Computed properties of CsRbK2Pt2Te4 (C2)

CsRbK2Pt2Te4 was modelled from RbKPtTe2 (Imm2) by replacing 50% of the Rb by Cs in an ordered pattern.

HSE06: hybrid DFT (our DFT code), gave the structure
r2SCAN: meta-GGA DFT (our DFT code), relaxed for itself
PET-OMat-S: machine-learned potential, relaxed for itself
mBJ: DFT with a model potential (VASP), at the HSE06 geometry

Computing times, on virtual CPUs of a shared AMD EPYC server
Method | k-points | One run
HSE06 (our DFT code) | 4×4×4 | 2.1 min on 4 CPUs
r2SCAN (our DFT code) | 4×4×4 | 2.2 min on 1 CPU
mBJ (VASP) | 4×4×4 | not given
HISS (our DFT code) | 3×3×3 | 1.8 min on 2 CPUs
PET-OMat-S | n/a | under 1 s on 1 CPU
One run is the wall time to compute the 10-atom cell from scratch, at fixed geometry with those k-points, plus any analysis of its bands, orbitals and charges, which differs between methods. Semilocal runs correct the energies, forces and stresses of HISS (our DFT code) for a coarse k-mesh, and a single run's time leaves them out.

Spin-orbit coupling is left out of the properties listed below, though the crystal holds Pt and Te.

The crystal is monoclinic (C2). Its primitive cell in extended XYZ format, in Å:
10
Lattice="-2.0116 4.0941 5.3785 2.0116 -4.0941 5.3785 8.0324 -0.0072 0" pbc="T T T"
K 0 0 6.373
K 4.016 -0.004 6.33
Cs 0 0 10.705
Rb 4.016 -0.004 10.724
Te 0.033 1.728 3.252
Te 3.986 1.724 3.17
Te 4.046 -1.731 3.17
Te 8 -1.736 3.252
Pt 2.009 -0.031 3.215
Pt 6.023 0.024 3.215

Property | HSE06 | r2SCAN | PET-OMat-S | mBJ
Band gap (eV) | 1.66 | 1.16 | n/a | 1.38
Formation energy (eV/atom) | −0.963 | −0.958 | −0.817 | n/a
Volume per atom (Å³) | 35.36 | 35.17 | 36.11 | n/a
Bulk modulus (GPa) | 23 | 24 | 21 | n/a
Harmonic-mean hole mass (m_e) | 0.61 | n/a | n/a | n/a
Shear modulus (GPa) | 9 | 9 | 8 | n/a
Debye temperature from elasticity (K) | 128 | 129 | 120 | n/a

In HSE06 the gap is indirect. SOGGA11 in the program VASP disagrees on the volume per atom, giving 41.59 Å³.

At 0 K, PBEsol in our DFT code finds no imaginary vibration at the zone centre.